Relaxed structures: ZnO

In ZnO, every Zn atom was replaced by Fe, Cd or Sn. Each began in the structure of ZnO, and the atoms and the lattice relaxed within its symmetry.

FeO (F-43m), spin-polarized, not the ground state, unstable to distortion according to a learned potential, relaxed in PBEsol (VASP):
{"group": "F-43m", "cell": {"a": 4.541}, "sites": [["Fe", "4a", 0, 0, 0], ["O", "4d", 0.25, 0.25, 0.75]]}

SnO (F-43m), unstable to distortion according to a learned potential, relaxed in PBEsol (VASP):
{"group": "F-43m", "cell": {"a": 5.377}, "sites": [["O", "4d", 0.25, 0.25, 0.75], ["Sn", "4a", 0, 0, 0]]}

FeO (F-43m), held on the lattice of ZnO, spin-polarized, relaxed in PBEsol (VASP):
{"group": "F-43m", "cell": {"a": 4.559}, "sites": [["Fe", "4a", 0, 0, 0], ["O", "4d", 0.25, 0.25, 0.75]]}
